Crystal record: Zr2Sn3S5Se5 (Cm)

The starting structure is that of SnS2 (P-3m1), with 1/2 of the S replaced by Se and 2/5 of the Sn replaced by Zr in one ordered arrangement.

Structure relaxed by r2SCAN+D3(BJ) in our DFT code. Also run on that structure: the hybrid HSE06+D3(BJ) (our DFT code) and the hybrid HISS (our DFT code). Relaxed separately: rVV10 (our DFT code).

Computing times, on virtual CPUs of a shared AMD EPYC server
Method | k-points | One run
r2SCAN+D3(BJ) (our DFT code) | 7×5×7 | 4 min on 2 CPUs
r2SCAN+D3(BJ) (VASP) | 7×5×7 | not given
rVV10 (our DFT code) | 7×5×7 | 2.6 min on 2 CPUs
r2SCAN (our DFT code) | 7×5×7 | 2.4 min on 2 CPUs
HISS (our DFT code) | 4×3×4 | 1.7 min on 4 CPUs
HSE06+D3(BJ) (our DFT code) | 4×3×4 | 2.2 min on 4 CPUs
One run is the wall time to compute the 15-atom cell from scratch, at fixed geometry with those k-points, plus any analysis of its bands, orbitals and charges, which differs between methods. Semilocal runs correct the energies, forces and stresses of HISS (our DFT code) and HSE06+D3(BJ) (our DFT code) for a coarse k-mesh, and a single run's time leaves them out.

The formation energy's elemental references include the S8 molecule. HISS is a doubly range-separated hybrid on PBE, with exact exchange only at middle range. The HSE06+D3(BJ) k-mesh is coarse, which can put its gap about 0.05 eV off. The density of states is a broadened average over interpolated bands, and can be 20% or more from the value at the Fermi level itself.

Monoclinic, Cm (No. 8), with a = 32.629 Å, b = 3.736 Å, c = 6.093 Å, β = 91.2°
S 2a (0.4683, 0, 0.763), 2a (0.3344, 0, 0.240), 2a (0.7322, 0, 0.234), 2a (0.5331, 0, 0.242), 2a (0.0658, 0, 0.767)
Se 2a (0.9340, 0, 0.257), 2a (0.8659, 0, 0.742), 2a (0.2685, 0, 0.744), 2a (0.1339, 0, 0.260), 2a (0.6645, 0, 0.737)
Zr 2a (0.7991, 0, 0.028), 2a (0.5975, 0, 0.008)
Sn 2a (0.0007, 0, 0.002), 2a (0.4015, 0, 0.989), 2a (0.2006, 0, 0.987)

Property | Method and value
Band gap (eV) | r2SCAN+D3(BJ) gives 0.29, HSE06+D3(BJ) gives 0.69, rVV10 gives 0.00, HISS gives 0.96
Formation energy (eV/atom) | r2SCAN+D3(BJ) gives −0.950, rVV10 gives −0.793
Volume per atom (Å³) | r2SCAN+D3(BJ) gives 24.75, rVV10 gives 25.33
Density of states within 0.4 eV of E_F (states/eV per atom) | rVV10 gives 0.25